Computed properties of Zr5Mn3 (P4/mmm)

Zr5Mn3 was built from Ta5Mn3 (P4/mmm) by replacing Ta by Zr.

How was it computed?
We optimised the atoms and lattice with plane-wave r2SCAN in VASP, keeping the symmetry. For comparison we relaxed it with PBEsol (VASP) and the machine-learned potential PET-OMat-S.

Computing times, on virtual CPUs of a shared Intel Xeon server
Method | k-points | One run
r2SCAN (VASP) | 12×12×3 | 2.6 min on 8 CPUs
PBEsol (VASP) | 12×12×3 | 2.2 min on 6 CPUs
PET-OMat-S | n/a | under 1 s on 1 CPU
One run is the wall time to compute the 8-atom cell from scratch, at fixed geometry with those k-points, plus any analysis of its bands, orbitals and charges, which differs between methods.

The properties listed below are for a state with no moment on Mn. The formation energy's elemental references include antiferromagnetic fcc Mn. The density of states is a broadened average over interpolated bands, and can be 20% or more from the value at the Fermi level itself. A review of the runs doubts the formation energy from r2SCAN (VASP), as a missing or small moment may come from starting with too little spin, or none.

What does the calculation predict?
Formation energy (eV/atom): r2SCAN gives 0.118, PBEsol gives −0.039, PET-OMat-S gives −0.046
Volume per atom (Å³): r2SCAN gives 17.85, PBEsol gives 17.07, PET-OMat-S gives 17.88
Bulk modulus (GPa): PET-OMat-S gives 103
Density of states at E_F (states/eV per atom): r2SCAN gives 1.03, PBEsol gives 1.25

It has no band gap in r2SCAN, and the states at the Fermi level are mainly Zr d and Mn d.

What is known of its stability?
At 0 K, PET-OMat-S finds no imaginary vibration in a supercell of 32 atoms. In r2SCAN it is unstable against its elements.

Where are the atoms?
The crystal is tetragonal (P4/mmm). Its primitive cell in JSON:
{"lattice_angstrom": [[0.0, 2.2749, -2.2749], [0.0, 2.2749, 2.2749], [13.7995, 0.0, 0.0]], "species": ["Mn", "Mn", "Mn", "Zr", "Zr", "Zr", "Zr", "Zr"], "fractional": [[0.0, 0.0, 0.5], [0.5, 0.5, 0.1199], [0.5, 0.5, 0.8801], [0.0, 0.0, 0.0], [0.0, 0.0, 0.2241], [0.0, 0.0, 0.7759], [0.5, 0.5, 0.3892], [0.5, 0.5, 0.6108]]}